Relaxed structures: BaTi2As2O

In BaTi2As2O, one O atom in 4 was replaced by N or P. All runs used one cell of 24 atoms, in which the atoms and the lattice relaxed.

BaTi2As2O (P4/mmm), relaxed in PBE (VASP):
{"group": "P4/mmm", "cell": {"a": 4.06, "c": 7.397}, "sites": [["As", "2g", 0, 0, 0.2418], ["Ba", "1d", 0.5, 0.5, 0.5], ["O", "1c", 0.5, 0.5, 0], ["Ti", "2f", 0, 0.5, 0]]}

N substituting for O in BaTi2As2O (P4/mmm), 1 in 4, relaxed in PBE (VASP):
{"group": "I4/mmm", "cell": {"a": 8.141, "c": 14.675}, "sites": [["As", "16m", 0.2483, 0.2483, 0.1214], ["Ba", "4d", 0, 0.5, 0.25], ["Ba", "4e", 0, 0, 0.2543], ["N", "2b", 0, 0, 0.5], ["O", "2a", 0, 0, 0], ["O", "4c", 0, 0.5, 0], ["Ti", "8i", 0, 0.2505, 0], ["Ti", "8j", 0, 0.2459, 0.5]]}

P substituting for O in BaTi2As2O (P4/mmm), 1 in 4, relaxed in PBE (VASP):
{"group": "I4/mmm", "cell": {"a": 8.423, "c": 14.295}, "sites": [["As", "16m", 0.2446, 0.2446, 0.3783], ["Ba", "4d", 0, 0.5, 0.25], ["Ba", "4e", 0, 0, 0.2402], ["O", "2b", 0, 0, 0.5], ["O", "4c", 0, 0.5, 0], ["P", "2a", 0, 0, 0], ["Ti", "8i", 0, 0.2717, 0], ["Ti", "8j", 0, 0.2421, 0.5]]}
